Relaxed structures: Be4TeO7

One point defect at a time was put into Be4TeO7: O vacancy (4-fold site); Te vacancy; H interstitial. The perfect cell has 48 atoms. Its lattice was held, and the atoms relaxed.

A neutral O vacancy (4-fold site) in Be4TeO7 (F-43m), 48-atom cell, relaxed in PBEsol (VASP):
{"group": "P-43m", "cell": {"a": 7.605}, "sites": [["Be", "4e", 0.3802, 0.3802, 0.6198], ["Be", "12i", 0.1236, 0.1236, 0.6228], ["O", "3d", 0, 0, 0.5], ["O", "12i", 0.0041, 0.2505, 0.7495], ["O", "12i", 0.2519, 0.2519, 0.5047], ["Te", "4e", 0.2502, 0.2502, 0.2502]]}

A neutral Te vacancy in Be4TeO7 (F-43m), 48-atom cell, spin-polarized, relaxed in PBEsol (VASP):
47
Lattice="0 -6.2092 4.3906 5.3773 -3.1046 -4.3906 5.3773 3.1046 4.3906" pbc="T T T"
O 5.352 -4.662 -2.98
O 6.701 -5.441 -1.107
O 2.753 -3.098 -1.131
O 8.061 -3.091 -1.11
O 4.008 -0.782 -1.107
O 6.732 -0.786 -1.101
Be 5.382 -6.226 -0.502
Be 2.708 -1.572 -0.515
Be 8.052 -1.565 -0.521
Te 2.683 -4.654 0.004
Te 8.069 -4.65 0.01
Te 5.366 -0.002 -0.003
O 5.37 -6.197 1.114
O 8.055 -6.223 1.113
O 4.05 -3.866 1.12
O 6.693 -3.864 1.118
O 9.423 -3.866 1.115
O 2.702 -1.553 1.102
O 5.372 -1.575 1.123
O 8.052 -1.564 1.104
O 2.654 -6.186 1.173
Be 5.375 -4.679 1.641
Be 1.365 -2.286 1.636
Be 4.008 -2.315 1.644
Be 6.737 -2.313 1.641
Be 2.704 -0.022 1.644
Be 8.071 -0.032 1.619
Be 6.696 -6.964 1.655
Be 4.036 -6.938 1.653
Be 9.364 -2.329 1.662
O 9.279 -7.047 3.197
O 0.234 -4.511 3.166
O 6.737 2.035 3.207
O 5.376 -4.629 3.277
O 9.402 -2.403 3.305
O 4.05 -2.343 3.279
O 6.695 -2.339 3.279
Be 5.373 -3.104 3.871
O 9.162 -5.263 5.407
O 6.678 -0.717 5.449
O 4.021 -5.418 5.506
O 6.734 -5.421 5.504
O 5.366 -3.096 5.476
O 1.475 -5.358 5.575
Be 4.041 -3.862 6.019
Be 6.67 -3.863 6.045
Be 5.379 -1.564 5.998

A neutral H interstitial in Be4TeO7 (F-43m), 48-atom cell, spin-polarized, relaxed in PBEsol (VASP):
49
Lattice="0 -6.2092 4.3906 5.3773 -3.1046 -4.3906 5.3773 3.1046 4.3906" pbc="T T T"
O 5.363 -4.717 -3.205
O 3.973 -2.311 -3.205
O 6.694 -5.48 -1.085
O 8.007 -3.088 -1.106
O 3.979 -0.777 -1.085
O 6.706 -0.835 -1.106
O 9.287 -0.847 -1.149
Be 5.349 -6.216 -0.508
Be 2.669 -1.573 -0.508
Be 8.006 -1.587 -0.5
Te 8.05 -4.657 0.019
Te 10.637 -0.068 -0.039
Te 5.369 -0.014 0.019
O 2.676 -6.243 1.138
O 5.367 -6.216 1.126
O 8.064 -6.228 1.139
O 1.309 -3.874 1.138
O 4.042 -3.875 1.143
O 6.68 -3.875 1.141
O 9.419 -3.866 1.119
O 2.677 -1.558 1.126
O 5.362 -1.591 1.141
O 8.048 -1.563 1.116
O 4.015 0.784 1.139
O 6.739 0.777 1.119
Be 4.029 -6.976 1.67
Be 6.705 -6.875 1.712
Be 5.353 -4.678 1.657
Be 1.351 -2.337 1.67
Be 4.002 -2.339 1.657
Be 6.724 -2.327 1.668
Be 9.371 -2.334 1.677
Be 2.776 -0.069 1.712
Be 8.041 -0.032 1.677
O 5.362 -4.639 3.292
O 10.738 -4.612 3.265
O 4.041 -2.351 3.292
O 6.677 -2.354 3.292
O 9.413 -2.355 3.301
O 8.045 0.016 3.301
O 6.752 2.292 3.265
Be 5.367 -3.111 3.883
Te 8.048 -1.563 4.412
H 2.049 -5.026 4.599
O 1.564 -5.306 5.417
O 5.363 -3.113 5.508
Be 4.043 -3.875 6.025
Be 6.7 -3.882 6.035
Be 5.365 -1.57 6.035
